RbCdPBr3Cl3 (P1)

This crystal was derived from RbCdSbCl6 (P312) by replacing 50% of the Cl by Br in an ordered pattern, then replacing Sb by P.

How was it computed?
PBEsol: plane-wave DFT (our DFT code), gave the structure
HSE06: hybrid DFT (VASP), at the PBEsol geometry

Computing times, on virtual CPUs of a shared AMD EPYC server
Method | k-points | One run
PBEsol (our DFT code) | 4×4×4 | 77 s on 1 CPU
HSE06 (VASP) | 3×3×3 | not given
One run is the wall time to compute the 9-atom cell from scratch, at fixed geometry with those k-points, plus any analysis of its bands, orbitals and charges, which differs between methods. Semilocal runs correct the energies, forces and stresses of HSE06 (VASP) for a coarse k-mesh, and a single run's time leaves them out.

An atom moved by 0.8 Å as the cell relaxed, so its bonds may not be those that it was built with. The formation energy's elemental references include the Br2 molecule and orthorhombic P. The HSE06 k-mesh is coarse, which can put its gap about 0.05 eV off.

Where are the atoms?
{"space_group": "P1 (No. 1)", "abc_angstrom": [6.883, 6.94, 7.028], "angles": [91.6, 93.75, 116.46], "sites": [["Br", "1a", 0.9951, 0.3616, 0.6696], ["Br", "1a", 0.2908, 0.9628, 0.6626], ["Cl", "1a", 0.5975, 0.6393, 0.7777], ["Br", "1a", 0.4538, 0.409, 0.271], ["Cl", "1a", 0.6077, 0.9413, 0.3284], ["Cl", "1a", 0.1012, 0.6391, 0.2281], ["Rb", "1a", 0.9886, 0.0241, 0.0157], ["Cd", "1a", 0.6176, 0.3395, 0.6009], ["P", "1a", 0.3477, 0.6833, 0.4461]]}

What is known of its stability?
At 0 K, PBEsol finds a vibration that is very soft or unstable.

What does the calculation predict?
Property | PBEsol | HSE06
Band gap (eV) | 2.73 | 3.68
Formation energy (eV/atom) | −1.013 | n/a
Volume per atom (Å³) | 33.25 | n/a
Bulk modulus (GPa) | 4 | n/a

In PBEsol the gap is nearly direct; the valence edge is mainly Br p and Cl p; the conduction edge is mainly P p and Br p. Local-orbital PBEsol+D3(BJ) in the program SIESTA has no result, as its relaxation didn't settle in 14 steps. r2SCAN in our DFT code has no result, as its relaxation didn't settle in 14 steps.